Relaxed structures: Ta2Co

In Ta2Co, a fraction x of the Co atoms was replaced by Ni. Every composition used one cell of 12 atoms with 4 of these sites, and the atoms and the lattice relaxed.

Ta4CoNi (I422), relaxed in PBE (VASP):
{"group": "I422", "cell": {"a": 6.176, "c": 4.921}, "sites": [["Co", "2a", 0, 0, 0], ["Ni", "2b", 0, 0, 0.5], ["Ta", "8j", 0.1599, 0.3401, 0.75]]}
